Relaxed structures: Ta3Ru4Al

In Ta3Ru4Al, a fraction x of the Ru atoms was replaced by Ir. Every composition used one cell of 16 atoms with 8 of these sites, and the atoms and the lattice relaxed.

Ta3Ru4Al (P4/mmm), relaxed in PBEsol (Quantum ESPRESSO):
{"group": "P4/mmm", "cell": {"a": 3.058, "c": 12.768}, "sites": [["Al", "1b", 0, 0, 0.5], ["Ru", "2h", 0.5, 0.5, 0.1382], ["Ru", "2h", 0.5, 0.5, 0.3827], ["Ta", "1a", 0, 0, 0], ["Ta", "2g", 0, 0, 0.2606]]}

Ta3Ru4Al (P4/mmm), relaxed in TM (VASP):
{"group": "P4/mmm", "cell": {"a": 3.071, "c": 12.812}, "sites": [["Al", "1b", 0, 0, 0.5], ["Ru", "2h", 0.5, 0.5, 0.1386], ["Ru", "2h", 0.5, 0.5, 0.3834], ["Ta", "1a", 0, 0, 0], ["Ta", "2g", 0, 0, 0.2611]]}

Ta3IrRu3Al (I4mm), unstable to distortion according to a learned potential, relaxed in PBEsol (Quantum ESPRESSO):
{"group": "I4mm", "cell": {"a": 4.262, "c": 26.43}, "sites": [["Al", "4b", 0, 0.5, 0.2494], ["Ir", "2a", 0, 0, 0.0687], ["Ir", "2a", 0, 0, 0.8063], ["Ru", "2a", 0, 0, 0.193], ["Ru", "2a", 0, 0, 0.3081], ["Ru", "2a", 0, 0, 0.43], ["Ru", "2a", 0, 0, 0.5702], ["Ru", "2a", 0, 0, 0.6925], ["Ru", "2a", 0, 0, 0.9297], ["Ta", "4b", 0, 0.5, 0.1322], ["Ta", "4b", 0, 0.5, 0.3703], ["Ta", "4b", 0, 0.5, 0.4989]]}

Ta3IrRu3Al (I4mm), unstable to distortion according to a learned potential, relaxed in TM (VASP):
{"group": "I4mm", "cell": {"a": 4.28, "c": 26.478}, "sites": [["Al", "4b", 0, 0.5, 0.2494], ["Ir", "2a", 0, 0, 0.0692], ["Ir", "2a", 0, 0, 0.8061], ["Ru", "2a", 0, 0, 0.1933], ["Ru", "2a", 0, 0, 0.3076], ["Ru", "2a", 0, 0, 0.4297], ["Ru", "2a", 0, 0, 0.5703], ["Ru", "2a", 0, 0, 0.6929], ["Ru", "2a", 0, 0, 0.9296], ["Ta", "4b", 0, 0.5, 0.1322], ["Ta", "4b", 0, 0.5, 0.37], ["Ta", "4b", 0, 0.5, 0.499]]}

Ta6Ir5Ru3Al2 (I4mm), unstable to distortion according to a learned potential, relaxed in PBEsol (Quantum ESPRESSO):
{"group": "I4mm", "cell": {"a": 4.143, "c": 27.988}, "sites": [["Al", "4b", 0, 0.5, 0.2505], ["Ir", "2a", 0, 0, 0.0649], ["Ir", "2a", 0, 0, 0.1964], ["Ir", "2a", 0, 0, 0.4333], ["Ir", "2a", 0, 0, 0.5659], ["Ir", "2a", 0, 0, 0.805], ["Ru", "2a", 0, 0, 0.3071], ["Ru", "2a", 0, 0, 0.6944], ["Ru", "2a", 0, 0, 0.9329], ["Ta", "4b", 0, 0.5, 0.1326], ["Ta", "4b", 0, 0.5, 0.3685], ["Ta", "4b", 0, 0.5, 0.4984]]}

Ta6Ir5Ru3Al2 (I4mm), unstable to distortion according to a learned potential, relaxed in TM (VASP):
{"group": "I4mm", "cell": {"a": 4.158, "c": 28.0}, "sites": [["Al", "4b", 0, 0.5, 0.2505], ["Ir", "2a", 0, 0, 0.065], ["Ir", "2a", 0, 0, 0.1966], ["Ir", "2a", 0, 0, 0.4331], ["Ir", "2a", 0, 0, 0.5661], ["Ir", "2a", 0, 0, 0.8048], ["Ru", "2a", 0, 0, 0.3065], ["Ru", "2a", 0, 0, 0.6949], ["Ru", "2a", 0, 0, 0.9328], ["Ta", "4b", 0, 0.5, 0.1327], ["Ta", "4b", 0, 0.5, 0.3684], ["Ta", "4b", 0, 0.5, 0.4985]]}

Ta3Ir3RuAl (I4/mmm), relaxed in PBEsol (Quantum ESPRESSO):
{"group": "I4/mmm", "cell": {"a": 4.106, "c": 28.517}, "sites": [["Al", "4d", 0, 0.5, 0.25], ["Ir", "4e", 0, 0, 0.066], ["Ir", "4e", 0, 0, 0.3037], ["Ir", "4e", 0, 0, 0.434], ["Ru", "4e", 0, 0, 0.1939], ["Ta", "4c", 0, 0.5, 0], ["Ta", "8g", 0, 0.5, 0.1327]]}

Ta3Ir3RuAl (I4/mmm), relaxed in TM (VASP):
{"group": "I4/mmm", "cell": {"a": 4.119, "c": 28.525}, "sites": [["Al", "4d", 0, 0.5, 0.25], ["Ir", "4e", 0, 0, 0.0662], ["Ir", "4e", 0, 0, 0.3035], ["Ir", "4e", 0, 0, 0.4339], ["Ru", "4e", 0, 0, 0.1945], ["Ta", "4c", 0, 0.5, 0], ["Ta", "8g", 0, 0.5, 0.1328]]}

Ta3Ir4Al (P4/mmm), relaxed in PBEsol (Quantum ESPRESSO):
{"group": "P4/mmm", "cell": {"a": 2.869, "c": 14.612}, "sites": [["Al", "1b", 0, 0, 0.5], ["Ir", "2h", 0.5, 0.5, 0.1298], ["Ir", "2h", 0.5, 0.5, 0.3905], ["Ta", "1a", 0, 0, 0], ["Ta", "2g", 0, 0, 0.2616]]}

Ta3Ir4Al (P4/mmm), relaxed in TM (VASP):
{"group": "P4/mmm", "cell": {"a": 2.874, "c": 14.637}, "sites": [["Al", "1b", 0, 0, 0.5], ["Ir", "2h", 0.5, 0.5, 0.13], ["Ir", "2h", 0.5, 0.5, 0.3915], ["Ta", "1a", 0, 0, 0], ["Ta", "2g", 0, 0, 0.2621]]}
